Relaxed structures: YIrH6

In YIrH6, every Ir atom was replaced by Ru or Rh. Each began in the structure of YIrH6, and the atoms and the lattice relaxed within its symmetry.

YIrH6 (R-3m), relaxed in PBEsol (VASP):
{"group": "R-3m", "cell": {"a": 4.411, "c": 11.449}, "sites": [["H", "18h", 0.0306, 0.5153, 0.9122], ["Ir", "3b", 0, 0, 0.5], ["Y", "3a", 0, 0, 0]]}

YRuH6 (C2/m), unstable to distortion according to a learned potential, relaxed in PBEsol (VASP):
{"group": "C2/m", "cell": {"a": 6.901, "b": 4.591, "c": 4.417, "beta": 119.83}, "sites": [["H", "4i", 0.1305, 0.5, 0.9384], ["H", "8j", 0.1683, 0.2081, 0.6037], ["Ru", "2d", 0, 0.5, 0.5], ["Y", "2a", 0, 0, 0]]}

YRhH6 (R-3m), relaxed in r2SCAN (VASP):
{"group": "R-3m", "cell": {"a": 4.421, "c": 11.624}, "sites": [["H", "18h", 0.0181, 0.5091, 0.9125], ["Rh", "3b", 0, 0, 0.5], ["Y", "3a", 0, 0, 0]]}
